Relaxed structures: Hf3Ge3N8

In Hf3Ge3N8, every Ge atom was replaced by Si or Sn. Each began in the structure of Hf3Ge3N8, and the atoms and the lattice relaxed within its symmetry.

Hf3Si3N8 (R-3m), unstable to distortion according to a learned potential, relaxed in PBEsol (VASP):
{"group": "R-3m", "cell": {"a": 5.975, "c": 14.569}, "sites": [["Hf", "9d", 0, 0.5, 0.5], ["N", "6c", 0, 0, 0.2509], ["N", "18h", 0.0054, 0.5027, 0.7435], ["Si", "3a", 0, 0, 0], ["Si", "6c", 0, 0, 0.3711]]}

Hf3Sn3N8 (R-3m), held on the lattice of Hf3Ge3N8, relaxed in PBEsol (VASP):
{"group": "R-3m", "cell": {"a": 6.148, "c": 14.888}, "sites": [["Hf", "9d", 0, 0.5, 0.5], ["N", "6c", 0, 0, 0.2411], ["N", "18h", 0.0178, 0.5089, 0.753], ["Sn", "3a", 0, 0, 0], ["Sn", "6c", 0, 0, 0.3741]]}
